Computed properties of NaAgGaAlO4 (C2)

NaAgGaAlO4 was modelled from Ag2GaAlO4 (I-4) by replacing 50% of the Ag by Na in an ordered pattern, then rearranging the Na and Ag atoms into a pattern of space group C2.

Method
VASP relaxed the cell in r2SCAN, with PBE PAW potentials (O, Na_pv, Al, Ga_d, Ag), a 520 eV cutoff, Gaussian smearing of 0.02 eV. That geometry also served for the hybrid HSE06 (VASP). A copy was also relaxed with PBEsol (VASP).

Computing times, on virtual CPUs of a shared AMD EPYC server
Method | k-points | One run
r2SCAN (VASP) | 4×4×4 | 7 min on 16 CPUs
PBEsol (VASP) | 4×4×4 | 3.2 min on 8 CPUs
TASK (VASP) | 4×4×4 | 20 min on 8 CPUs
HSE06 (VASP) | 3×3×3 | 34 min on 16 CPUs
One run is the wall time to compute the 24-atom cell from scratch, at fixed geometry with those k-points, plus any analysis of its bands, orbitals and charges, which differs between methods.

Properties
Method | Band gap (eV) | Formation energy (eV/atom) | Volume per atom (Å³) | Harmonic-mean electron mass (m_e)
r2SCAN | 1.56 | −2.104 | 12.85 | 0.369
HSE06 | 2.77 | n/a | n/a | n/a
PBEsol | 0.97 | −1.916 | 12.81 | 0.333

In r2SCAN the gap is indirect; the valence edge is mainly Ag d and O p.

Stability
At 0 K, the machine-learned potential SevenNet-l3i5 finds no imaginary vibration at the zone centre.

Structure
data_NaAgGaAlO4
_symmetry_space_group_name_H-M 'C2'
_symmetry_Int_Tables_number 5
_cell_length_a 7.132
_cell_length_b 24.235
_cell_length_c 5.031
_cell_angle_alpha 90
_cell_angle_beta 134.82
_cell_angle_gamma 90
loop_
_atom_site_label
_atom_site_fract_x
_atom_site_fract_y
_atom_site_fract_z
O1 0.3395 0.7096 0.0936
O2 0.334 0.0432 0.0917
O3 0.3482 0.3766 0.1047
O4 0.2622 0.4596 0.4231
O5 0.2463 0.2889 0.5849
O6 0.2527 0.1222 0.4136
Al1 0 0.5828 0.5
Al2 0 0.9182 0.5
Al3 0 0.2494 0.5
Ga1 0 0.166 0
Ga2 0 0.5013 0
Ga3 0 0.8321 0
Na1 0 0.0004 0
Ag1 0 0.336 0
Ag2 0 0.6658 0
Na2 0 0.0839 0.5
Ag3 0 0.4152 0.5
Na3 0 0.7487 0.5